Relaxed structures: BaAl2ZrO6

Hydrostatic pressure was applied to BaAl2ZrO6. The atoms and the lattice relaxed at each pressure.

BaAl2ZrO6 (P21/c), at 2.5 GPa, relaxed in r2SCAN (VASP):
{"group": "P2_1/c", "cell": {"a": 5.475, "b": 5.169, "c": 10.5, "beta": 115.53}, "sites": [["Al", "4e", 0.1678, 0.5012, 0.7458], ["Ba", "2c", 0, 0, 0.5], ["O", "4e", 0.1472, 0.1831, 0.8131], ["O", "4e", 0.2673, 0.5193, 0.6114], ["O", "4e", 0.3466, 0.6674, 0.9], ["Zr", "2b", 0.5, 0, 0]]}

BaAl2ZrO6 (P21/c), at 2.5 GPa, relaxed in PBEsol (VASP):
{"group": "P2_1/c", "cell": {"a": 5.463, "b": 5.164, "c": 10.482, "beta": 115.62}, "sites": [["Al", "4e", 0.166, 0.0004, 0.2452], ["Ba", "2c", 0, 0, 0.5], ["O", "4e", 0.1503, 0.1818, 0.8149], ["O", "4e", 0.2674, 0.5173, 0.6107], ["O", "4e", 0.3418, 0.6678, 0.9009], ["Zr", "2b", 0.5, 0, 0]]}

BaAl2ZrO6 (P21/c), at 5 GPa, relaxed in r2SCAN (VASP):
{"group": "P2_1/c", "cell": {"a": 5.433, "b": 5.141, "c": 10.461, "beta": 115.64}, "sites": [["Al", "4e", 0.1688, 0.0003, 0.2458], ["Ba", "2c", 0, 0, 0.5], ["O", "4e", 0.1481, 0.1805, 0.8119], ["O", "4e", 0.2653, 0.5216, 0.6104], ["O", "4e", 0.3512, 0.6649, 0.9002], ["Zr", "2b", 0.5, 0, 0]]}

BaAl2ZrO6 (P21/c), at 5 GPa, relaxed in PBEsol (VASP):
{"group": "P2_1/c", "cell": {"a": 5.419, "b": 5.134, "c": 10.442, "beta": 115.73}, "sites": [["Al", "4e", 0.1672, 0.0019, 0.2452], ["Ba", "2c", 0, 0, 0.5], ["O", "4e", 0.1513, 0.1789, 0.8134], ["O", "4e", 0.265, 0.5202, 0.6095], ["O", "4e", 0.347, 0.6651, 0.9011], ["Zr", "2b", 0.5, 0, 0]]}

BaAl2ZrO6 (P21/c), at 10 GPa, relaxed in r2SCAN (VASP):
{"group": "P2_1/c", "cell": {"a": 5.347, "b": 5.091, "c": 10.393, "beta": 115.75}, "sites": [["Al", "4e", 0.1714, 0.0026, 0.2457], ["Ba", "2c", 0, 0, 0.5], ["O", "4e", 0.1495, 0.1757, 0.809], ["O", "4e", 0.2606, 0.5281, 0.6079], ["O", "4e", 0.3629, 0.6604, 0.9], ["Zr", "2b", 0.5, 0, 0]]}

BaAl2ZrO6 (P21/c), at 10 GPa, relaxed in PBEsol (VASP):
{"group": "P2_1/c", "cell": {"a": 5.326, "b": 5.082, "c": 10.369, "beta": 115.79}, "sites": [["Al", "4e", 0.1706, 0.0041, 0.2453], ["Ba", "2c", 0, 0, 0.5], ["O", "4e", 0.1527, 0.1732, 0.8093], ["O", "4e", 0.2591, 0.5295, 0.6064], ["O", "4e", 0.3617, 0.6599, 0.901], ["Zr", "2b", 0.5, 0, 0]]}
